NiPdRh4S8 (F-43m)

NiPdRh4S8 was modelled from CuRh2S4 (Fd-3m) by replacing 50% of the Cu by Ni in an ordered pattern, then replacing Cu by Pd.

PBE: plane-wave DFT (Quantum ESPRESSO), gave the structure
MACE-MPA-0: machine-learned potential, relaxed for itself

Computing times, on virtual CPUs of a shared server
Method | k-points | One run
PBE (Quantum ESPRESSO) | 6×6×6 | 1.9 min on 8 CPUs
r2SCAN (GPAW) | 6×6×6 | not given
MACE-MPA-0 | n/a | under 1 s on 1 CPU
One run is the wall time to compute the 14-atom cell from scratch, at fixed geometry with those k-points, plus any analysis of its bands, orbitals and charges, which differs between methods.

The density of states is a broadened average over interpolated bands, and can be 20% or more from the value at the Fermi level itself. The properties listed below are for a state with no moment on Ni. The formation energy's elemental references include the S8 molecule.

data_NiPdRh4S8
_symmetry_space_group_name_H-M 'F-43m'
_symmetry_Int_Tables_number 216
_cell_length_a 9.846
_cell_length_b 9.846
_cell_length_c 9.846
_cell_angle_alpha 90
_cell_angle_beta 90
_cell_angle_gamma 90
loop_
_atom_site_label
_atom_site_fract_x
_atom_site_fract_y
_atom_site_fract_z
S1 0.1304 0.1304 0.1304
S2 0.1131 0.1131 0.6131
Ni1 0 0 0
Pd1 0.25 0.25 0.75
Rh1 0.1265 0.1265 0.3735

Formation energy (eV/atom): PBE gives −0.447, MACE-MPA-0 gives −0.441
Volume per atom (Å³): PBE gives 17.04, MACE-MPA-0 gives 17.07
Bulk modulus (GPa): MACE-MPA-0 gives 98
Density of states within 0.4 eV of E_F (states/eV per atom): PBE gives 0.62

It has no band gap in PBE, and the states at the Fermi level are mainly S p and Rh d.

At 0 K, MACE-MPA-0 finds no imaginary vibration at the zone centre.